Crystal record: B4AlSb5 (Imm2)

B4AlSb5 was derived from Ga4AlSb5 (Imm2; itself made from GaSb by substitution) by replacing Ga by B.

PBE: plane-wave DFT (VASP), gave the structure
PET-OMAD-S: machine-learned potential, relaxed for itself

Computing times, on virtual CPUs of a shared server
Method | k-points | One run
PBE (VASP) | 6×6×6 | 3.2 min on 1 CPU
PET-OMAD-S | n/a | under 1 s on 1 CPU
One run is the wall time to compute the 10-atom cell from scratch, at fixed geometry with those k-points, plus any analysis of its bands, orbitals and charges, which differs between methods.

Band gap (eV): PBE gives 0.13
Formation energy (eV/atom): PBE gives 0.365, PET-OMAD-S gives 0.348
Volume per atom (Å³): PBE gives 20.48, PET-OMAD-S gives 19.70
Bulk modulus (GPa): PET-OMAD-S gives 86

The PBE gap is so narrow that the bands may be crossed or inverted.

At 0 K, PET-OMAD-S finds no imaginary vibration in a supercell of 80 atoms. In PBE it is unstable against its elements.

data_B4AlSb5
_symmetry_space_group_name_H-M 'Imm2'
_symmetry_Int_Tables_number 44
_cell_length_a 3.844
_cell_length_b 19.44
_cell_length_c 5.482
_cell_angle_alpha 90
_cell_angle_beta 90
_cell_angle_gamma 90
loop_
_atom_site_label
_atom_site_fract_x
_atom_site_fract_y
_atom_site_fract_z
Al1 0 0 0.0007
B1 0 0.3929 0.9998
B2 0 0.2059 0.0039
Sb1 0 0.1134 0.2643
Sb2 0 0.2998 0.2623
Sb3 0 0.5 0.1885

Al has 4 Sb at 2.57 to 2.64 Å; B has 4 Sb at 2.30 to 2.34 Å.